Hg2ZnSTe2 (I-4m2)

The starting structure is that of HgTe (F-43m), with 1/3 of the Hg replaced by Zn and 1/3 of the Te replaced by S in one ordered arrangement.

Method
We optimised the atoms and lattice with plane-wave PBEsol in VASP, keeping the symmetry. We then ran the hybrid HSE06 (VASP) on the result. For comparison we relaxed it with the machine-learned potential PET-MAD-S 1.6.

Computing times, on virtual CPUs of a shared AMD EPYC server
Method | k-points | One run
PBEsol (VASP) | 5×5×5 | not given
r2SCAN (GPAW) | 5×5×5 | 16 min on 8 CPUs
HSE06 (VASP) | 3×3×3 | not given
HSE12 (VASP) | 3×3×3 | not given
PET-MAD-S 1.6 | n/a | under 1 s on 1 CPU
One run is the wall time to compute the 6-atom cell from scratch, at fixed geometry with those k-points, plus any analysis of its bands, orbitals and charges, which differs between methods.

Spin-orbit coupling is left out of the properties listed below, though the crystal holds Hg and Te. The formation energy's elemental references include the S8 molecule.

Structure
The crystal is tetragonal (I-4m2). Its primitive cell in POSCAR format:
Hg2ZnSTe2
1.0
0 -4.3644 0
-4.3644 0 0
2.1822 -2.1822 -9.2074
S Zn Te Hg
1 1 2 2
Direct
0.25 0.25 0.5
0 0 0
0.5799 0.9201 0.8403
0.9201 0.5799 0.1597
0.3254 0.6746 0.3491
0.6746 0.3254 0.6509

Zn has 4 Te at 2.63 Å; Hg has 2 S at 2.59 and 2 Te at 2.79 Å.

Stability
At 0 K, PBEsol finds no imaginary vibration at the zone centre, though local-orbital vdW-DF2 in the program SIESTA finds a vibration that is very soft or unstable.

Properties
Property | PBEsol | HSE06 | PET-MAD-S 1.6
Band gap (eV) | 0.00 | 0.63 | n/a
Formation energy (eV/atom) | −0.215 | n/a | −0.327
Volume per atom (Å³) | 29.23 | n/a | 29.84
Bulk modulus (GPa) | 50 | n/a | 47
Shear modulus (GPa) | 17 | n/a | 19
Debye temperature from elasticity (K) | 166 | n/a | 175

It has no band gap in PBEsol. The hybrid HSE12 in the program VASP disagrees on the band gap, giving 0.91 eV. Local-orbital vdW-DF2 in the program SIESTA disagrees on the volume per atom, giving 32.22 Å³.